Crystal record: Ca6MnFe3O12 (C2)

The starting structure is that of Ca6FeCo3O12 (C2), with Fe replaced by Mn, and Co replaced by Fe.

VASP relaxed the atoms and the lattice in PBE+U, with PBE PAW potentials (O, Ca_pv, Mn_pv, Fe_pv), a 520 eV cutoff, Gaussian smearing of 0.05 eV, U = 3.9 eV on Mn d, U = 5.3 eV on Fe d and 4×4×4 k-points along the computed cell's own vectors. r2SCAN was run once at that geometry, with no U, from the same starting spins. The spins are collinear and spin–orbit coupling is left out, so no moment has an orbital part. An atom's moment is the part within a sphere round it, so the atoms' moments needn't add up to the cell's. In a test, such moments on V to Ni lay typically 0.2 to 0.4 μB from measured ordered moments. In a test, a search of spin orders like the one below ended with antiparallel spins for three in four known antiferromagnets, and with parallel ones for seven in eight ferromagnets.

Computing times, on virtual CPUs of a shared Intel Xeon server
Method | k-points | Work | Runs | Total CPU time
PBE+U (VASP) | 4×4×4 | 1 cell of 22 atoms, relaxed | 8 | 4.2 h
r2SCAN (VASP) | 4×4×4 | 1 cell of 22 atoms, fixed geometry | 1 | 92 min
A total includes any relaxation, mostly from another method's geometry, and further runs for band edges, spin states, other properties or references, whose cells and meshes can differ.

A machine-learned potential finds that the relaxed structure, once disturbed, distorts and gains about 6 meV per atom or more. The PBE+U formation energy is against the pure elements, each relaxed by the same method but with no U on Mn or Fe. It includes the fitted corrections of Wang et al. (2021) that the Materials Project uses: −0.687 eV for each O, −1.668 eV for each Mn and −2.256 eV for each Fe. In a test on known compounds, such values lay typically 0.05 eV per atom from measured enthalpies, and over 0.18 in one case of ten. It doesn't show whether the crystal is stable against other compounds.

Net spin moment of the 22-atom cell: PBE+U gives 1.00 μB, r2SCAN gives 1.00 μB
Formation energy: PBE+U gives −2.595 eV/atom
Volume: PBE+U gives 12.24 Å³ per atom

In PBE+U the state given has antiparallel spins that don't cancel, and a gap at the computed k-points. Its spins started with sizes of 5 μB on Mn and 5 μB on Fe. The crystal was first relaxed from a start with parallel spins, and two other patterns of signs were then tried at that geometry. The lower lay 22 meV per atom of Fe or Mn below the first state, so it was relaxed in its turn and is the one given. The first had parallel spins, with a net moment of 19.00 μB for this cell. An order that wasn't tried may lie lower. The relaxation kept the symmetry of the atoms and their starting spins. Any distortions of under 0.02 Å were then averaged out.

The crystal is monoclinic, C2 (No. 5), with a = 8.981 Å, b = 9.352 Å, c = 6.422 Å, β = 93.3°. These and the sites are of the conventional cell, and the computed one has 22 atoms.

Element | Site | Position | Spin moment in PBE+U (μB) | Spin moment in r2SCAN (μB)
O | 4c | 0.1199, 0.0832, 0.1478 | 0.01 | 0.01
O | 4c | 0.0536, 0.3524, 0.2835 | −0.01 | −0.01
O | 4c | 0.2751, 0.8187, 0.0438 | 0.00 | 0.00
O | 4c | 0.2608, 0.1795, 0.5473 | 0.08 | 0.09
O | 4c | 0.4470, 0.1491, 0.2212 | 0.11 | 0.11
O | 4c | 0.3836, 0.4121, 0.3517 | 0.13 | 0.12
Ca | 2a | 0, 0.8869, 0 | 0.00 | 0.00
Ca | 4c | 0.1800, 0.4305, 0.6382 | 0.00 | 0.00
Ca | 4c | 0.1818, 0.5701, 0.1403 | 0.02 | 0.02
Ca | 2b | 0, 0.1153, 1/2 | 0.00 | 0.00
Mn | 2b | 0, 0.7626, 1/2 | −3.91 | −3.72
Fe | 4c | 0.2483, 0.2458, 0.2526 | 4.23 | 4.04
Fe | 2a | 0, 0.2522, 0 | −4.22 | −4.02